Computed properties of BaGa2Sb (P4mm)

This crystal was modelled from BaIn2Sb (P4mm) by replacing In by Ga.

Structure relaxed by r2SCAN in our DFT code. Relaxed separately: the hybrid HSE06 (our DFT code).

Computing times, on virtual CPUs of a shared AMD EPYC server
Method | k-points | One run
r2SCAN (our DFT code) | 9×9×7 | 46 s on 1 CPU
r2SCAN+D3(BJ) (VASP) | 9×9×7 | not given
SCAN+rVV10 (VASP) | 9×9×7 | not given
HISS (our DFT code) | 7×7×6 | 39 s on 4 CPUs
HSE06 (our DFT code) | 7×7×6 | 46 s on 4 CPUs
One run is the wall time to compute the 4-atom cell from scratch, at fixed geometry with those k-points, plus any analysis of its bands, orbitals and charges, which differs between methods.

The plasma energy is the unscreened one, from the bands' slopes on the Fermi surface, which was sampled on a fine grid of its own, and not on the k-mesh. It is not the plasmon's energy, which is shifted by transitions between bands. Among metals that have been measured, Drude fits to optical data mostly come within 10% of such values for simple and noble metals. They are up to about 40% lower for transition metals and their compounds, and lower still for strongly correlated ones. The mean over directions is a root mean square, and can be far from the value in any one direction: here the values in the basal plane and along c differ by a factor of up to 4.9. The product ρλ of resistivity and mean free path follows from the Fermi surface alone, which was sampled on a fine grid of its own, and not on the k-mesh. It assumes one mean free path λ for all electrons, and gives neither ρ nor λ by itself. The smaller it is, the less resistivity a thin film's or wire's surfaces add. As a guide to real films it is rough: among metals that have been measured, fits to resistivity against thickness match it for some, and are larger for most, at times tenfold. The mean over directions is a harmonic one, and can be far from the value in any one direction: here the values in the basal plane and along c differ more than tenfold. HSE06 tends to make a metal's bands too wide and its moments too large, so a GGA is often nearer to measurement.

The crystal is tetragonal (P4mm). Its primitive cell in JSON:
{"lattice_angstrom": [[4.3392, 0.0, 0.0], [0.0, 4.3392, 0.0], [0.0, 0.0, 6.3615]], "species": ["Ga", "Ga", "Sb", "Ba"], "fractional": [[0.5, 0.0, 0.4624], [0.0, 0.5, 0.4624], [0.5, 0.5, 0.7605], [0.0, 0.0, 0.0257]]}

Property | r2SCAN | HSE06
Formation energy (eV/atom) | −0.512 | −0.495
Volume per atom (Å³) | 29.94 | 30.18
Drude plasma energy (mean over directions), in eV | 3.04 | n/a
Resistivity times mean free path, ρλ (mean over directions), in 10⁻¹⁶ Ω m² | 35.9 | n/a

It has no band gap in r2SCAN. It has none in HISS or HSE06 either.

At 0 K, PBEsol in our DFT code finds an imaginary vibration in a supercell of 72 atoms, which may only come from too few k-points.